Relaxed structures: Pd2TeSeS2

A uniaxial stress strained Pd2TeSeS2 along [001]. Positive strain is tensile. Indices refer to the conventional cell of the ordered crystal (Pc). The atoms and the rest of the lattice relaxed, so that the only stress is the imposed one.

Pd2TeSeS2 (Pc), relaxed in r2SCAN (VASP):
{"group": "Pc", "cell": {"a": 5.716, "b": 5.851, "c": 8.298, "beta": 92.04}, "sites": [["Pd", "2a", 0.004, 0.2371, 0.9945], ["Pd", "2a", 0.5088, 0.2394, 0.5006], ["S", "2a", 0.3917, 0.1304, 0.0705], ["S", "2a", 0.8811, 0.1315, 0.4122], ["Se", "2a", 0.6058, 0.3689, 0.9197], ["Te", "2a", 0.1086, 0.3638, 0.6026]]}

Pd2TeSeS2 (Pc), relaxed in LAK (VASP):
{"group": "Pc", "cell": {"a": 5.819, "b": 5.941, "c": 8.752, "beta": 92.48}, "sites": [["Pd", "2a", 0.0034, 0.2368, 0.9975], ["Pd", "2a", 0.507, 0.2426, 0.4993], ["S", "2a", 0.3949, 0.1316, 0.0666], ["S", "2a", 0.8821, 0.1357, 0.4159], ["Se", "2a", 0.6038, 0.3644, 0.9235], ["Te", "2a", 0.1087, 0.3633, 0.5971]]}

Pd2TeSeS2 (Pc), +1.2% uniaxial strain along [001], relaxed in r2SCAN (VASP) (doubtful):
{"group": "Pc", "cell": {"a": 5.705, "b": 5.846, "c": 8.415, "beta": 92.26}, "sites": [["Pd", "2a", 0.0038, 0.2406, 0.9949], ["Pd", "2a", 0.5088, 0.236, 0.5004], ["S", "2a", 0.3925, 0.1338, 0.0698], ["S", "2a", 0.881, 0.1282, 0.4129], ["Se", "2a", 0.6051, 0.3723, 0.9201], ["Te", "2a", 0.1087, 0.3603, 0.6019]]}

Pd2TeSeS2 (Pc), +1.2% uniaxial strain along [001], relaxed in PBEsol (VASP) (doubtful: it relaxed to a cell whose proportions differ from the given one's by over 8%):
{"group": "Pc", "cell": {"a": 5.707, "b": 5.824, "c": 7.679, "beta": 91.33}, "sites": [["Pd", "2a", 0.0064, 0.2379, 0.987], ["Pd", "2a", 0.5108, 0.2367, 0.5049], ["S", "2a", 0.3882, 0.1313, 0.0773], ["S", "2a", 0.8798, 0.1303, 0.4056], ["Se", "2a", 0.6072, 0.3717, 0.9144], ["Te", "2a", 0.1075, 0.3636, 0.6108]]}

Pd2TeSeS2 (Pc), +2.4% uniaxial strain along [001], relaxed in r2SCAN (VASP) (doubtful):
{"group": "Pc", "cell": {"a": 5.696, "b": 5.842, "c": 8.514, "beta": 92.37}, "sites": [["Pd", "2a", 0.0037, 0.2392, 0.9952], ["Pd", "2a", 0.5088, 0.2374, 0.5004], ["S", "2a", 0.3929, 0.1326, 0.0691], ["S", "2a", 0.8812, 0.1295, 0.4136], ["Se", "2a", 0.6047, 0.371, 0.9205], ["Te", "2a", 0.1087, 0.3615, 0.6012]]}

Pd2TeSeS2 (Pc), +2.4% uniaxial strain along [001], relaxed in PBEsol (VASP) (doubtful: it relaxed to a cell whose proportions differ from the given one's by over 8%):
{"group": "Pc", "cell": {"a": 5.693, "b": 5.816, "c": 7.769, "beta": 91.39}, "sites": [["Pd", "2a", 0.0064, 0.2374, 0.987], ["Pd", "2a", 0.5108, 0.2369, 0.505], ["S", "2a", 0.3886, 0.131, 0.0769], ["S", "2a", 0.88, 0.1307, 0.4062], ["Se", "2a", 0.6069, 0.3715, 0.9147], ["Te", "2a", 0.1071, 0.3642, 0.6102]]}

Pd2TeSeS2 (Pc), +3.6% uniaxial strain along [001], relaxed in r2SCAN (VASP) (doubtful):
{"group": "Pc", "cell": {"a": 5.688, "b": 5.838, "c": 8.614, "beta": 92.52}, "sites": [["Pd", "2a", 0.0036, 0.2395, 0.9954], ["Pd", "2a", 0.5088, 0.2372, 0.5004], ["S", "2a", 0.3935, 0.1329, 0.0686], ["S", "2a", 0.8812, 0.1293, 0.4142], ["Se", "2a", 0.6042, 0.3713, 0.921], ["Te", "2a", 0.1087, 0.3611, 0.6005]]}

Pd2TeSeS2 (Pc), +3.6% uniaxial strain along [001], relaxed in PBEsol (VASP) (doubtful: it relaxed to a cell whose proportions differ from the given one's by over 8%):
{"group": "Pc", "cell": {"a": 5.682, "b": 5.811, "c": 7.86, "beta": 91.54}, "sites": [["Pd", "2a", 0.0062, 0.2376, 0.9877], ["Pd", "2a", 0.5108, 0.2369, 0.5046], ["S", "2a", 0.3891, 0.1312, 0.076], ["S", "2a", 0.8802, 0.1305, 0.407], ["Se", "2a", 0.6066, 0.3718, 0.9151], ["Te", "2a", 0.1072, 0.364, 0.6096]]}

Pd2TeSeS2 (Pc), +3.6% uniaxial strain along [001], relaxed in LAK (VASP):
{"group": "Pc", "cell": {"a": 5.792, "b": 5.928, "c": 9.075, "beta": 93.82}, "sites": [["Pd", "2a", 0.0034, 0.2443, 0.9971], ["Pd", "2a", 0.507, 0.2351, 0.4995], ["S", "2a", 0.3983, 0.1391, 0.0652], ["S", "2a", 0.88, 0.1288, 0.4179], ["Se", "2a", 0.6002, 0.3717, 0.9247], ["Te", "2a", 0.1111, 0.3557, 0.5956]]}

Pd2TeSeS2 (Pc), +3.6% uniaxial strain along [001], other dimensions held, relaxed in r2SCAN (VASP) (doubtful):
{"group": "Pc", "cell": {"a": 5.715, "b": 5.85, "c": 8.615, "beta": 92.23}, "sites": [["Pd", "2a", 0.0035, 0.2381, 0.9954], ["Pd", "2a", 0.5087, 0.2387, 0.5003], ["S", "2a", 0.3921, 0.1313, 0.0674], ["S", "2a", 0.881, 0.1304, 0.4155], ["Se", "2a", 0.6056, 0.37, 0.9217], ["Te", "2a", 0.109, 0.3629, 0.5997]]}

Pd2TeSeS2 (Pc), +3.6% uniaxial strain along [001], other dimensions held, relaxed in PBEsol (VASP) (doubtful: it relaxed to a cell whose proportions differ from the given one's by over 8%):
{"group": "Pc", "cell": {"a": 5.721, "b": 5.83, "c": 7.861, "beta": 91.29}, "sites": [["Pd", "2a", 0.006, 0.2388, 0.9877], ["Pd", "2a", 0.5105, 0.2359, 0.5045], ["S", "2a", 0.3876, 0.1319, 0.0741], ["S", "2a", 0.8796, 0.1291, 0.4092], ["Se", "2a", 0.6082, 0.3731, 0.916], ["Te", "2a", 0.1081, 0.3635, 0.6086]]}
